Relaxed structures: TiO2

One point defect at a time was put into TiO2: O vacancy; Ti vacancy; H interstitial. The perfect cell has 48 atoms. Its lattice was held, and the atoms relaxed.

A neutral O vacancy in TiO2 (P42/mnm), 48-atom cell, spin-polarized, relaxed in PBE:
{"group": "Fmm2", "cell": {"a": 11.855, "b": 13.134, "c": 13.134}, "sites": [["O", "4a", 0, 0, 0.2823], ["O", "4a", 0, 0, 0.4818], ["O", "4a", 0, 0, 0.7861], ["O", "8b", 0.25, 0.25, 0.0283], ["O", "8b", 0.25, 0.25, 0.2242], ["O", "8c", 0, 0.2478, 0.5282], ["O", "8c", 0, 0.2494, 0.2241], ["O", "8d", 0.2391, 0, 0.2713], ["O", "8d", 0.2449, 0, 0.9693], ["O", "16e", 0.1202, 0.0964, 0.1188], ["O", "16e", 0.1245, 0.1528, 0.3774], ["O", "16e", 0.1246, 0.1487, 0.8767], ["O", "16e", 0.1266, 0.097, 0.6275], ["Ti", "4a", 0, 0, 0.1456], ["Ti", "4a", 0, 0, 0.6308], ["Ti", "8b", 0.25, 0.25, 0.3756], ["Ti", "8c", 0, 0.2485, 0.8756], ["Ti", "8d", 0.1204, 0, 0.384], ["Ti", "8d", 0.1429, 0, 0.8543], ["Ti", "8d", 0.247, 0, 0.1145], ["Ti", "16e", 0.1248, 0.2488, 0.6252]]}

A neutral O vacancy in TiO2 (P42/mnm), 48-atom cell, spin-polarized, relaxed in r2SCAN:
{"group": "Fmm2", "cell": {"a": 11.815, "b": 13.001, "c": 13.001}, "sites": [["O", "4a", 0, 0, 0.2814], ["O", "4a", 0, 0, 0.4823], ["O", "4a", 0, 0, 0.7861], ["O", "8b", 0.25, 0.25, 0.028], ["O", "8b", 0.25, 0.25, 0.2243], ["O", "8c", 0, 0.2471, 0.528], ["O", "8c", 0, 0.2494, 0.2242], ["O", "8d", 0.2391, 0, 0.2708], ["O", "8d", 0.2451, 0, 0.9695], ["O", "16e", 0.1201, 0.0969, 0.1183], ["O", "16e", 0.1244, 0.1528, 0.3771], ["O", "16e", 0.1246, 0.1485, 0.877], ["O", "16e", 0.1268, 0.0972, 0.6279], ["Ti", "4a", 0, 0, 0.1445], ["Ti", "4a", 0, 0, 0.6304], ["Ti", "8b", 0.25, 0.25, 0.3763], ["Ti", "8c", 0, 0.2486, 0.8762], ["Ti", "8d", 0.1202, 0, 0.3834], ["Ti", "8d", 0.1428, 0, 0.8543], ["Ti", "8d", 0.2474, 0, 0.1148], ["Ti", "16e", 0.1248, 0.2491, 0.6255]]}

A neutral Ti vacancy in TiO2 (P42/mnm), 48-atom cell, spin-polarized, relaxed in PBE:
47
Lattice="-4.6434 4.6434 -5.9277 -4.6434 -4.6434 5.9277 4.6434 4.6434 5.9277" pbc="T T T"
O -3.737 3.729 -4.453
Ti -2.251 2.314 -1.494
O -3.693 3.763 -1.524
Ti -4.706 0.071 0.043
O -3.235 1.448 -0.019
O -1.417 3.233 0.003
O -3.711 -0.915 1.483
O -5.494 0.854 1.486
O -0.922 0.914 1.475
Ti -2.343 2.323 1.471
O -3.738 3.726 1.483
O 0.847 3.801 1.486
O -0.923 5.583 1.483
Ti -0.138 -0.131 2.905
Ti -4.689 0.069 2.934
Ti 0.062 4.606 2.934
O -6.055 -1.414 2.95
O -1.437 -1.429 2.973
O -3.217 1.426 2.966
O -1.422 3.239 2.95
O 1.419 6.077 2.966
O 1.235 1.242 3.324
O -5.563 0.927 4.43
O -0.888 0.958 4.403
Ti -2.337 2.4 4.434
Ti 2.41 2.418 4.443
O -3.724 3.725 4.442
O 0.92 3.732 4.43
O -3.737 -0.915 4.457
O -0.923 5.557 4.457
Ti -2.349 -2.341 4.581
O -1.294 -1.287 5.704
O -3.302 -3.294 5.823
Ti -4.573 -4.565 5.945
Ti -0.022 -0.014 5.932
O -3.203 1.415 5.909
O -1.418 3.234 5.93
Ti -4.58 -0.055 5.971
O 1.403 1.411 5.978
O 3.227 3.234 5.951
O -0.925 0.913 7.41
Ti 2.242 2.249 7.418
Ti -2.328 2.308 7.399
Ti -0.062 -0.055 8.867
O 1.388 1.396 8.906
O -1.354 -1.347 9.026
O -0.926 0.927 10.37

A neutral Ti vacancy in TiO2 (P42/mnm), 48-atom cell, spin-polarized, relaxed in r2SCAN:
47
Lattice="-4.5967 4.5967 -5.9073 -4.5967 -4.5967 5.9073 4.5967 4.5967 5.9073" pbc="T T T"
O -3.7 3.687 -4.437
Ti -2.228 2.297 -1.492
O -3.64 3.751 -1.54
Ti -4.661 0.08 0.04
O -3.208 1.439 -0.027
O -1.4 3.203 0.001
O -3.674 -0.903 1.479
O -5.447 0.854 1.48
O -0.917 0.904 1.47
Ti -2.315 2.3 1.464
O -3.701 3.689 1.472
O 0.847 3.754 1.48
O -0.911 5.527 1.479
O -5.987 -1.401 2.933
Ti -0.16 -0.153 2.883
Ti -4.645 0.074 2.92
O -1.409 3.213 2.933
Ti 0.067 4.556 2.92
O -1.437 -1.429 2.97
O -3.183 1.41 2.956
O 1.402 6.018 2.956
O 1.218 1.225 3.314
O -3.701 -0.909 4.437
O -5.512 0.92 4.418
O -0.853 0.964 4.367
Ti -2.308 2.376 4.416
O -3.69 3.685 4.425
O 0.913 3.689 4.418
O -0.917 5.499 4.437
Ti 2.403 2.411 4.475
Ti -2.325 -2.317 4.583
O -1.284 -1.277 5.695
O -3.264 -3.256 5.828
Ti -4.524 -4.516 5.92
Ti -4.524 -0.057 5.947
Ti -0.025 -0.018 5.907
O -3.165 1.396 5.88
O -1.401 3.204 5.908
O 1.394 1.402 5.953
O 3.201 3.208 5.951
O -0.915 0.903 7.38
Ti 2.205 2.212 7.412
Ti -2.304 2.29 7.371
Ti -0.069 -0.061 8.833
O 1.365 1.372 8.882
O -1.354 -1.346 8.988
O -0.919 0.915 10.332
